RuIrCo6 (Pmm2)

The starting structure is that of IrCo3 (P-6m2), with 1/2 of the Ir replaced by Ru in one ordered arrangement.

PBEsol: plane-wave DFT (VASP), gave the structure
MACE-MPA-0: machine-learned potential, relaxed for itself
r2SCAN: meta-GGA DFT (VASP), at the PBEsol geometry

Computing times, on virtual CPUs of a shared AMD EPYC server
Method | k-points | One run
PBEsol (VASP) | 15×5×9 | not given
r2SCAN (VASP) | 15×5×9 | not given
MACE-MPA-0 | n/a | under 1 s on 1 CPU
PBEsol+DMFT (w2dynamics) | 14×8×4 | 18 min on 16 CPUs
One run is the wall time to compute the 8-atom cell from scratch, at fixed geometry with those k-points, plus any analysis of its bands, orbitals and charges, which differs between methods. DMFT's k-points and times are for primitive cells, which can have fewer atoms, and one run covers its bands and all the iterations of its loop.

The density of states is a broadened average over interpolated bands, and can be 20% or more from the value at the Fermi level itself. The spins were started parallel, and another order may lie lower. The k-mesh alone can make changes of about 3% in the density of states, so its trend here is hardly resolved.

The crystal is orthorhombic (Pmm2). Its primitive cell in fractional coordinates:
a, b, c = 2.567, 7.959, 4.445 Å; α, β, γ = 90°, 90°, 90°
Co 0 0 0.9995
Co 0.5 0.7592 0.832
Co 0.5 0.2408 0.832
Co 0.5 0 0.5004
Co 0 0.7591 0.3345
Co 0 0.2409 0.3345
Ru 0.5 0.5 0.5002
Ir 0 0.5 0.0002

Property | PBEsol | MACE-MPA-0 | r2SCAN
Formation energy (eV/atom) | 0.089 | 0.071 | n/a
Spin moment per atom (μB) | 1.04 | n/a | 1.38
Volume per atom (Å³) | 11.35 | 11.95 | n/a
Bulk modulus (GPa) | n/a | 224 | n/a
Density of states at E_F (states/eV per atom) | 1.09 | n/a | 0.95

It has no band gap in PBEsol, and the states at the Fermi level are mainly Co d. Dynamical mean-field theory (PBEsol+DMFT in w2dynamics; U = 7.3 eV and J = 0.88 eV on Co d; U = 4.7 eV and J = 0.62 eV on Ru d) describes the paramagnet at 600 K. Such results depend on U and J. The paramagnet is a Fermi liquid. It has a mass enhancement of 2.0 and unscreened d moments of up to 0.8 μB.

At 0 K, MACE-MPA-0 finds no imaginary vibration in a supercell of 64 atoms. In PBEsol it is unstable against its elements.